Relaxed structures: RbY2TlS4

Films of RbY2TlS4 with (11-20) faces were cut to different thicknesses. Each has the bulk's composition, and bare surfaces. The in-plane lattice was held at the bulk's, and all atoms relaxed.

The (11-20) surface of RbY2TlS4 (P-6m2), 4.0 Å film, relaxed in HSE06:
16
Lattice="15.178 0 0 0 6.9925 0 0 0 14.9926" pbc="T T F"
Rb 0 3.04 6.214
Tl 7.589 1.735 6.255
S 2.332 0.715 6.441
S 12.846 0.715 6.441
S 5.466 3.906 6.412
S 9.712 3.906 6.412
Y 3.902 5.812 7.261
Y 11.276 5.812 7.261
Y 3.902 2.315 7.732
Y 11.276 2.315 7.732
S 5.466 0.41 8.581
S 9.712 0.41 8.581
S 2.332 4.211 8.551
S 12.846 4.211 8.551
Tl 7.589 5.232 8.738
Rb 0 6.536 8.778

The (11-20) surface of RbY2TlS4 (P-6m2), 4.0 Å film, relaxed in PBEsol:
16
Lattice="14.9417 0 0 0 6.9026 0 0 0 14.9926" pbc="T T F"
Rb 0 3.074 6.252
Tl 7.471 1.554 6.358
S 5.44 3.825 6.436
S 9.501 3.825 6.436
S 2.291 0.763 6.463
S 12.65 0.763 6.463
Y 3.867 5.753 7.201
Y 11.075 5.753 7.201
Y 3.867 2.301 7.792
Y 11.075 2.301 7.792
S 2.291 4.214 8.53
S 12.65 4.214 8.53
S 5.44 0.374 8.556
S 9.501 0.374 8.556
Tl 7.471 5.005 8.635
Rb 0 6.525 8.741

The (11-20) surface of RbY2TlS4 (P-6m2), 4.0 Å film, relaxed in r2SCAN:
16
Lattice="15.1748 0 0 0 6.9932 0 0 0 14.9926" pbc="T T F"
Rb 0 3.08 6.226
Tl 7.587 1.655 6.29
S 2.339 0.735 6.444
S 12.836 0.735 6.444
S 5.498 3.899 6.418
S 9.677 3.899 6.418
Y 3.92 5.819 7.243
Y 11.255 5.819 7.243
Y 3.92 2.322 7.75
Y 11.255 2.322 7.75
S 2.339 4.232 8.549
S 12.836 4.232 8.549
S 5.498 0.402 8.575
S 9.677 0.402 8.575
Tl 7.587 5.152 8.702
Rb 0 6.576 8.767

The (11-20) surface of RbY2TlS4 (P-6m2), 6.0 Å film, relaxed in HSE06:
24
Lattice="15.178 0 0 0 6.9925 0 0 0 16.9853" pbc="T T F"
Tl 7.589 2.042 5.719
Rb 0 2.965 6.014
S 2.494 0.955 6.45
S 12.684 0.955 6.45
S 5.286 3.629 6.451
S 9.892 3.629 6.451
Y 3.907 5.823 6.749
Y 11.271 5.823 6.749
S 5.448 0.013 8.493
S 9.73 0.013 8.493
Y 3.881 2.272 8.493
Y 11.297 2.272 8.493
S 2.331 4.564 8.493
S 12.847 4.564 8.493
Tl 7.589 4.678 8.493
Rb 0 6.897 8.493
Y 3.907 5.823 10.236
Y 11.271 5.823 10.236
S 2.494 0.955 10.535
S 12.684 0.955 10.535
S 5.286 3.629 10.534
S 9.892 3.629 10.534
Rb 0 2.965 10.971
Tl 7.589 2.042 11.266

The (11-20) surface of RbY2TlS4 (P-6m2), 6.0 Å film, relaxed in PBEsol:
24
Lattice="14.9417 0 0 0 6.9026 0 0 0 16.9853" pbc="T T F"
Tl 7.471 1.847 5.999
Rb 0 3.002 6.096
S 2.445 0.963 6.474
S 12.497 0.963 6.474
S 5.234 3.565 6.487
S 9.708 3.565 6.487
Y 3.87 5.761 6.753
Y 11.071 5.761 6.753
S 5.413 0.023 8.493
S 9.529 0.023 8.493
Y 3.822 2.257 8.493
Y 11.12 2.257 8.493
S 2.292 4.535 8.493
S 12.65 4.535 8.493
Tl 7.471 4.605 8.493
Rb 0 6.84 8.493
Y 3.87 5.761 10.232
Y 11.071 5.761 10.232
S 2.445 0.963 10.511
S 12.497 0.963 10.511
S 5.234 3.565 10.498
S 9.708 3.565 10.498
Rb 0 3.002 10.889
Tl 7.471 1.847 10.986

The (11-20) surface of RbY2TlS4 (P-6m2), 6.0 Å film, relaxed in r2SCAN:
24
Lattice="15.1748 0 0 0 6.9932 0 0 0 16.9853" pbc="T T F"
Tl 7.587 1.934 5.89
Rb 0 3.026 6.069
S 2.491 0.961 6.452
S 12.683 0.961 6.452
S 5.3 3.622 6.458
S 9.875 3.622 6.458
Y 3.92 5.829 6.741
Y 11.254 5.829 6.741
S 5.469 0.024 8.493
S 9.706 0.024 8.493
Y 3.88 2.28 8.493
Y 11.295 2.28 8.493
S 2.329 4.577 8.493
S 12.845 4.577 8.493
Tl 7.587 4.674 8.493
Rb 0 6.922 8.493
Y 3.92 5.829 10.244
Y 11.254 5.829 10.244
S 2.491 0.961 10.533
S 12.683 0.961 10.533
S 5.3 3.622 10.527
S 9.875 3.622 10.527
Rb 0 3.026 10.917
Tl 7.587 1.934 11.095

The (11-20) surface of RbY2TlS4 (P-6m2), 8.0 Å film, relaxed in HSE06:
32
Lattice="15.178 0 0 0 6.9925 0 0 0 18.9779" pbc="T T F"
Tl 7.589 1.962 5.794
Rb 0 3.06 6.008
S 2.478 0.941 6.371
S 12.7 0.941 6.371
S 5.325 3.672 6.428
S 9.854 3.672 6.428
Y 3.872 5.815 6.891
Y 11.306 5.815 6.891
Y 3.848 2.294 8.255
Y 11.33 2.294 8.255
Rb 0 6.896 8.331
Tl 7.589 4.785 8.397
S 2.296 4.544 8.499
S 12.883 4.544 8.499
S 5.326 0.022 8.615
S 9.852 0.022 8.615
S 5.326 3.518 10.363
S 9.852 3.518 10.363
S 2.296 1.048 10.479
S 12.883 1.048 10.479
Tl 7.589 1.289 10.581
Rb 0 3.4 10.647
Y 3.848 5.791 10.723
Y 11.33 5.791 10.723
Y 3.872 2.319 12.087
Y 11.306 2.319 12.087
S 5.325 0.175 12.55
S 9.854 0.175 12.55
S 2.478 4.437 12.607
S 12.7 4.437 12.607
Rb 0 6.556 12.969
Tl 7.589 5.458 13.184

The (11-20) surface of RbY2TlS4 (P-6m2), 8.0 Å film, relaxed in PBEsol:
32
Lattice="14.9417 0 0 0 6.9026 0 0 0 18.9779" pbc="T T F"
Rb 0 3.092 6.101
Tl 7.471 1.707 6.241
S 2.424 0.952 6.414
S 12.518 0.952 6.414
S 5.289 3.605 6.508
S 9.653 3.605 6.508
Y 3.833 5.747 6.89
Y 11.109 5.747 6.89
Y 3.784 2.275 8.292
Y 11.158 2.275 8.292
Tl 7.471 4.717 8.422
Rb 0 6.844 8.35
S 2.252 4.519 8.508
S 12.69 4.519 8.508
S 5.284 0.031 8.608
S 9.658 0.031 8.608
S 5.284 3.482 10.369
S 9.658 3.482 10.369
S 2.252 1.068 10.47
S 12.69 1.068 10.47
Tl 7.471 1.266 10.556
Rb 0 3.393 10.628
Y 3.784 5.726 10.686
Y 11.158 5.726 10.686
Y 3.833 2.296 12.088
Y 11.109 2.296 12.088
S 5.289 0.154 12.47
S 9.653 0.154 12.47
S 2.424 4.404 12.564
S 12.518 4.404 12.564
Tl 7.471 5.158 12.737
Rb 0 6.543 12.877

The (11-20) surface of RbY2TlS4 (P-6m2), 8.0 Å film, relaxed in r2SCAN:
32
Lattice="15.1748 0 0 0 6.9932 0 0 0 18.9779" pbc="T T F"
Tl 7.587 1.814 6.062
Rb 0 3.114 6.051
S 2.472 0.951 6.374
S 12.703 0.951 6.374
S 5.35 3.661 6.455
S 9.825 3.661 6.455
Y 3.883 5.818 6.871
Y 11.291 5.818 6.871
Y 3.843 2.301 8.259
Y 11.332 2.301 8.259
Rb 0 6.923 8.338
Tl 7.587 4.787 8.416
S 2.292 4.56 8.49
S 12.883 4.56 8.49
S 5.338 0.032 8.6
S 9.837 0.032 8.6
S 5.338 3.529 10.378
S 9.837 3.529 10.378
S 2.292 1.063 10.488
S 12.883 1.063 10.488
Tl 7.587 1.29 10.562
Rb 0 3.426 10.64
Y 3.843 5.797 10.719
Y 11.332 5.797 10.719
Y 3.883 2.321 12.107
Y 11.291 2.321 12.107
S 5.35 0.164 12.523
S 9.825 0.164 12.523
S 2.472 4.447 12.604
S 12.703 4.447 12.604
Tl 7.587 5.311 12.916
Rb 0 6.611 12.927

The (11-20) surface of RbY2TlS4 (P-6m2), 10.0 Å film, relaxed in HSE06:
40
Lattice="15.178 0 0 0 6.9925 0 0 0 20.9706" pbc="T T F"
Tl 7.589 2.041 5.658
Rb 0 3.017 5.916
S 2.513 0.965 6.359
S 12.665 0.965 6.359
S 5.37 3.667 6.49
S 9.808 3.667 6.49
Y 3.913 5.831 6.797
Y 11.265 5.831 6.797
Rb 0 6.959 8.311
Y 3.837 2.286 8.378
Y 11.341 2.286 8.378
S 2.296 4.585 8.414
S 12.882 4.585 8.414
Tl 7.589 4.679 8.509
S 5.357 0.003 8.57
S 9.821 0.003 8.57
S 2.352 1.122 10.485
S 12.826 1.122 10.485
Tl 7.589 1.311 10.485
Rb 0 3.405 10.485
S 5.193 3.456 10.485
S 9.985 3.456 10.485
Y 3.79 5.791 10.485
Y 11.388 5.791 10.485
S 5.357 0.003 12.401
S 9.821 0.003 12.401
Tl 7.589 4.679 12.462
Y 3.837 2.286 12.593
Y 11.341 2.286 12.593
S 2.296 4.585 12.557
S 12.882 4.585 12.557
Rb 0 6.959 12.66
Y 3.913 5.831 14.174
Y 11.265 5.831 14.174
S 5.37 3.667 14.48
S 9.808 3.667 14.48
S 2.513 0.965 14.611
S 12.665 0.965 14.611
Rb 0 3.017 15.055
Tl 7.589 2.041 15.312

The (11-20) surface of RbY2TlS4 (P-6m2), 10.0 Å film, relaxed in PBEsol:
40
Lattice="14.9417 0 0 0 6.9026 0 0 0 20.9706" pbc="T T F"
Rb 0 3.043 6.025
Tl 7.471 1.779 6.081
S 2.47 0.968 6.407
S 12.472 0.968 6.407
S 5.329 3.6 6.569
S 9.613 3.6 6.569
Y 3.884 5.761 6.821
Y 11.057 5.761 6.821
Rb 0 6.895 8.335
Y 3.78 2.266 8.405
Y 11.162 2.266 8.405
S 2.255 4.55 8.434
S 12.687 4.55 8.434
S 5.32 0.014 8.597
S 9.622 0.014 8.597
Tl 7.471 4.618 8.575
S 2.296 1.122 10.485
S 12.645 1.122 10.485
Tl 7.471 1.308 10.485
Rb 0 3.394 10.485
S 5.144 3.419 10.485
S 9.798 3.419 10.485
Y 3.737 5.727 10.485
Y 11.205 5.727 10.485
S 5.32 0.014 12.374
S 9.622 0.014 12.374
Tl 7.471 4.618 12.395
S 2.255 4.55 12.537
S 12.687 4.55 12.537
Y 3.78 2.266 12.565
Y 11.162 2.266 12.565
Rb 0 6.895 12.636
Y 3.884 5.761 14.15
Y 11.057 5.761 14.15
S 5.329 3.6 14.402
S 9.613 3.6 14.402
S 2.47 0.968 14.563
S 12.472 0.968 14.563
Tl 7.471 1.779 14.89
Rb 0 3.043 14.946

The (11-20) surface of RbY2TlS4 (P-6m2), 10.0 Å film, relaxed in r2SCAN:
40
Lattice="15.1748 0 0 0 6.9932 0 0 0 20.9706" pbc="T T F"
Tl 7.587 1.879 5.917
Rb 0 3.071 5.968
S 2.515 0.97 6.359
S 12.66 0.97 6.359
S 5.394 3.657 6.51
S 9.781 3.657 6.51
Y 3.932 5.833 6.783
Y 11.242 5.833 6.783
Rb 0 6.98 8.312
Y 3.836 2.292 8.373
Y 11.339 2.292 8.373
S 2.294 4.599 8.406
S 12.881 4.599 8.406
Tl 7.587 4.682 8.543
S 5.374 0.012 8.568
S 9.801 0.012 8.568
S 2.342 1.128 10.485
S 12.833 1.128 10.485
Tl 7.587 1.323 10.485
Rb 0 3.428 10.485
S 5.195 3.464 10.485
S 9.98 3.464 10.485
Y 3.79 5.8 10.485
Y 11.385 5.8 10.485
S 5.374 0.012 12.403
S 9.801 0.012 12.403
Tl 7.587 4.682 12.427
Y 3.836 2.292 12.597
Y 11.339 2.292 12.597
S 2.294 4.599 12.564
S 12.881 4.599 12.564
Rb 0 6.98 12.659
Y 3.932 5.833 14.187
Y 11.242 5.833 14.187
S 5.394 3.657 14.46
S 9.781 3.657 14.46
S 2.515 0.97 14.612
S 12.66 0.97 14.612
Rb 0 3.071 15.003
Tl 7.587 1.879 15.054
